Zr2HfS2Se4 (P3m1)

This crystal was built from Sn2PtS2Se4 (P3m1; itself made from SnSe2 by substitution) by replacing Sn by Zr, then replacing Pt by Hf.

Our DFT code relaxed the cell in r2SCAN+rVV10, with our DFT code's soft PAW datasets, plane waves to 500 eV, Gaussian smearing of 0.1 eV. That geometry also served for the hybrid HSE06 (our DFT code). A copy was also relaxed with rVV10 (our DFT code).

Computing times, on virtual CPUs of a shared AMD EPYC server
Method | k-points | One run
r2SCAN+rVV10 (our DFT code) | 11×11×2 | 2.4 min on 1 CPU
rVV10 (our DFT code) | 11×11×2 | 1.7 min on 1 CPU
revTPSS (VASP) | 11×11×2 | not given
TASK (VASP) | 11×11×2 | not given
HISS (our DFT code) | 6×6×1 | 83 s on 2 CPUs
HSE06 (our DFT code) | 6×6×1 | 75 s on 2 CPUs
One run is the wall time to compute the 9-atom cell from scratch, at fixed geometry with those k-points, plus any analysis of its bands, orbitals and charges, which differs between methods.

The formation energy's elemental references include the S8 molecule.

The crystal is trigonal (P3m1). Its primitive cell in JSON:
{"lattice_angstrom": [[3.7355, 0.0, 0.0], [-1.8678, 3.2351, 0.0], [0.0, 0.0, 18.2652]], "species": ["S", "S", "Se", "Se", "Se", "Se", "Zr", "Zr", "Hf"], "fractional": [[0.3333, 0.6667, 0.4164], [0.3333, 0.6667, 0.7445], [0.6667, 0.3333, 0.2519], [0.3333, 0.6667, 0.0852], [0.6667, 0.3333, 0.5828], [0.6667, 0.3333, 0.9109], [0.0, 0.0, 0.998], [0.0, 0.0, 0.3405], [0.0, 0.0, 0.6698]]}

At 0 K, r2SCAN+rVV10 finds no imaginary vibration at the zone centre.

Property | r2SCAN+rVV10 | HSE06 | rVV10
Band gap (eV) | 0.61 | 0.96 | 0.32
Formation energy (eV/atom) | −1.669 | n/a | −1.435
Volume per atom (Å³) | 24.53 | n/a | 24.92
Bulk modulus (GPa) | n/a | n/a | 37

In r2SCAN+rVV10 the gap is indirect; the valence edge is mainly Se p; the conduction edge is mainly Zr d. The hybrid HISS in our DFT code disagrees on the band gap, giving 1.29 eV. Local-orbital LDA in the program SIESTA disagrees on the volume per atom, giving 22.67 Å³.